Triclinic SnPb2Si3C4Ge2 from first principles

SnPb2Si3C4Ge2 was modelled from Sn3Si3C4Ge2 (Cm; itself made from SiC by substitution) by replacing 66.7% of the Sn by Pb in an ordered pattern.

How was it computed?
Structure relaxed by r2SCAN in the program VASP. Relaxed separately: the machine-learned potential PET-OMat-S.

Computing times, on virtual CPUs of a shared Intel Xeon server
Method | k-points | One run
r2SCAN (VASP) | 6×6×5 | not given
r2SCAN (GPAW) | 6×6×5 | 6.9 min on 8 CPUs
MS2 (VASP) | 6×6×5 | not given
PET-OMat-S | n/a | under 1 s on 1 CPU
One run is the wall time to compute the 12-atom cell from scratch, at fixed geometry with those k-points, plus any analysis of its bands, orbitals and charges, which differs between methods.

The formation energy's elemental references include diamond-cubic C. The density of states is a broadened average over interpolated bands, and can be 20% or more from the value at the Fermi level itself.

What does the calculation predict?
Property | r2SCAN | PET-OMat-S
Formation energy (eV/atom) | 0.612 | 0.631
Volume per atom (Å³) | 17.32 | 17.73
Bulk modulus (GPa) | n/a | 84
Density of states within 0.4 eV of E_F (states/eV per atom) | 0.25 | n/a

It has no band gap in r2SCAN.

What is known of its stability?
At 0 K, PET-OMat-S finds no imaginary vibration at the zone centre. In r2SCAN it is unstable against its elements.

Where are the atoms?
data_SnPb2Si3C4Ge2
_symmetry_space_group_name_H-M 'P1'
_symmetry_Int_Tables_number 1
_cell_length_a 6.035
_cell_length_b 6.067
_cell_length_c 6.59
_cell_angle_alpha 98.38
_cell_angle_beta 98.56
_cell_angle_gamma 116.21
loop_
_atom_site_label
_atom_site_fract_x
_atom_site_fract_y
_atom_site_fract_z
C1 0.3226 0.9156 0.9788
C2 0.7674 0.7655 0.0378
C3 0.9202 0.3241 0.9882
C4 0.1085 0.1267 0.4605
Si1 0.8338 0.8368 0.3241
Si2 0.6481 0.9746 0.9269
Si3 0.9775 0.6467 0.9294
Ge1 0.5385 0.7906 0.5442
Ge2 0.8175 0.5538 0.5475
Pb1 0.4314 0.1031 0.3351
Sn1 0.0961 0.4234 0.3282
Pb2 0.2884 0.2891 0.8494